Relaxed structures: Y3Ru2Au

In Y3Ru2Au, every Ru atom was replaced by Fe, Cu, Rh or Os. Each began in the structure of Y3Ru2Au, and the atoms and the lattice relaxed within its symmetry.

Y3Ru2Au (P4/mmm), relaxed in PBEsol (our DFT code):
{"group": "P4/mmm", "cell": {"a": 3.387, "c": 10.478}, "sites": [["Au", "1d", 0.5, 0.5, 0.5], ["Ru", "2h", 0.5, 0.5, 0.1643], ["Y", "1a", 0, 0, 0], ["Y", "2g", 0, 0, 0.3173]]}

Y3Ru2Au (P4/mmm), relaxed in SG4 (VASP):
{"group": "P4/mmm", "cell": {"a": 3.394, "c": 10.432}, "sites": [["Au", "1d", 0.5, 0.5, 0.5], ["Ru", "2h", 0.5, 0.5, 0.1646], ["Y", "1a", 0, 0, 0], ["Y", "2g", 0, 0, 0.318]]}

Y3Ru2Au (P4/mmm), relaxed in HSE06 (our DFT code):
{"group": "P4/mmm", "cell": {"a": 3.436, "c": 10.486}, "sites": [["Au", "1d", 0.5, 0.5, 0.5], ["Ru", "2h", 0.5, 0.5, 0.165], ["Y", "1a", 0, 0, 0], ["Y", "2g", 0, 0, 0.3158]]}

Y3Ru2Au (P4/mmm), relaxed in HSEsol (our DFT code):
{"group": "P4/mmm", "cell": {"a": 3.415, "c": 10.278}, "sites": [["Au", "1d", 0.5, 0.5, 0.5], ["Ru", "2h", 0.5, 0.5, 0.1662], ["Y", "1a", 0, 0, 0], ["Y", "2g", 0, 0, 0.3184]]}

Y3Fe2Au (P4/mmm), spin-polarized, relaxed in HSE06 (our DFT code) (doubtful):
{"group": "P4/mmm", "cell": {"a": 3.665, "c": 10.296}, "sites": [["Au", "1d", 0.5, 0.5, 0.5], ["Fe", "2h", 0.5, 0.5, 0.1643], ["Y", "1a", 0, 0, 0], ["Y", "2g", 0, 0, 0.3315]]}

Y3Fe2Au (P4/mmm), spin-polarized, relaxed in HSEsol (our DFT code) (doubtful):
{"group": "P4/mmm", "cell": {"a": 3.619, "c": 10.176}, "sites": [["Au", "1d", 0.5, 0.5, 0.5], ["Fe", "2h", 0.5, 0.5, 0.1627], ["Y", "1a", 0, 0, 0], ["Y", "2g", 0, 0, 0.3308]]}

Y3Cu2Au (P4/mmm), relaxed in PBEsol (our DFT code):
{"group": "P4/mmm", "cell": {"a": 3.473, "c": 10.394}, "sites": [["Au", "1d", 0.5, 0.5, 0.5], ["Cu", "2h", 0.5, 0.5, 0.1619], ["Y", "1a", 0, 0, 0], ["Y", "2g", 0, 0, 0.3264]]}

Y3Cu2Au (P4/mmm), relaxed in HSE06 (our DFT code):
{"group": "P4/mmm", "cell": {"a": 3.535, "c": 10.574}, "sites": [["Au", "1d", 0.5, 0.5, 0.5], ["Cu", "2h", 0.5, 0.5, 0.1628], ["Y", "1a", 0, 0, 0], ["Y", "2g", 0, 0, 0.3278]]}

Y3Cu2Au (P4/mmm), relaxed in HSEsol (our DFT code):
{"group": "P4/mmm", "cell": {"a": 3.495, "c": 10.452}, "sites": [["Au", "1d", 0.5, 0.5, 0.5], ["Cu", "2h", 0.5, 0.5, 0.1626], ["Y", "1a", 0, 0, 0], ["Y", "2g", 0, 0, 0.3272]]}

Y3Rh2Au (P4/mmm), relaxed in HSE06 (our DFT code):
{"group": "P4/mmm", "cell": {"a": 3.43, "c": 10.691}, "sites": [["Au", "1d", 0.5, 0.5, 0.5], ["Rh", "2h", 0.5, 0.5, 0.161], ["Y", "1a", 0, 0, 0], ["Y", "2g", 0, 0, 0.3216]]}

Y3Rh2Au (P4/mmm), relaxed in HSEsol (our DFT code):
{"group": "P4/mmm", "cell": {"a": 3.396, "c": 10.585}, "sites": [["Au", "1d", 0.5, 0.5, 0.5], ["Rh", "2h", 0.5, 0.5, 0.1608], ["Y", "1a", 0, 0, 0], ["Y", "2g", 0, 0, 0.3217]]}

Y3Os2Au (P4/mmm), relaxed in SG4 (VASP):
{"group": "P4/mmm", "cell": {"a": 3.379, "c": 10.576}, "sites": [["Au", "1d", 0.5, 0.5, 0.5], ["Os", "2h", 0.5, 0.5, 0.1643], ["Y", "1a", 0, 0, 0], ["Y", "2g", 0, 0, 0.3163]]}

Y3Os2Au (P4/mmm), relaxed in HSE06 (our DFT code):
{"group": "P4/mmm", "cell": {"a": 3.425, "c": 10.61}, "sites": [["Au", "1d", 0.5, 0.5, 0.5], ["Os", "2h", 0.5, 0.5, 0.1642], ["Y", "1a", 0, 0, 0], ["Y", "2g", 0, 0, 0.3134]]}

Y3Os2Au (P4/mmm), relaxed in HSEsol (our DFT code):
{"group": "P4/mmm", "cell": {"a": 3.394, "c": 10.5}, "sites": [["Au", "1d", 0.5, 0.5, 0.5], ["Os", "2h", 0.5, 0.5, 0.1644], ["Y", "1a", 0, 0, 0], ["Y", "2g", 0, 0, 0.3146]]}

Y3Fe2Au (P4/mmm), held on the lattice of Y3Ru2Au, spin-polarized, relaxed in PBEsol (our DFT code):
{"group": "P4/mmm", "cell": {"a": 3.387, "c": 10.477}, "sites": [["Au", "1d", 0.5, 0.5, 0.5], ["Fe", "2h", 0.5, 0.5, 0.1596], ["Y", "1a", 0, 0, 0], ["Y", "2g", 0, 0, 0.3169]]}

Y3Fe2Au (P4/mmm), held on the lattice of Y3Ru2Au, spin-polarized, relaxed in HSE06 (our DFT code) (doubtful):
{"group": "P4/mmm", "cell": {"a": 3.432, "c": 10.517}, "sites": [["Au", "1d", 0.5, 0.5, 0.5], ["Fe", "2h", 0.5, 0.5, 0.1561], ["Y", "1a", 0, 0, 0], ["Y", "2g", 0, 0, 0.3254]]}

Y3Fe2Au (P4/mmm), held on the lattice of Y3Ru2Au, spin-polarized, relaxed in HSEsol (our DFT code) (doubtful):
{"group": "P4/mmm", "cell": {"a": 3.416, "c": 10.272}, "sites": [["Au", "1d", 0.5, 0.5, 0.5], ["Fe", "2h", 0.5, 0.5, 0.1549], ["Y", "1a", 0, 0, 0], ["Y", "2g", 0, 0, 0.3249]]}
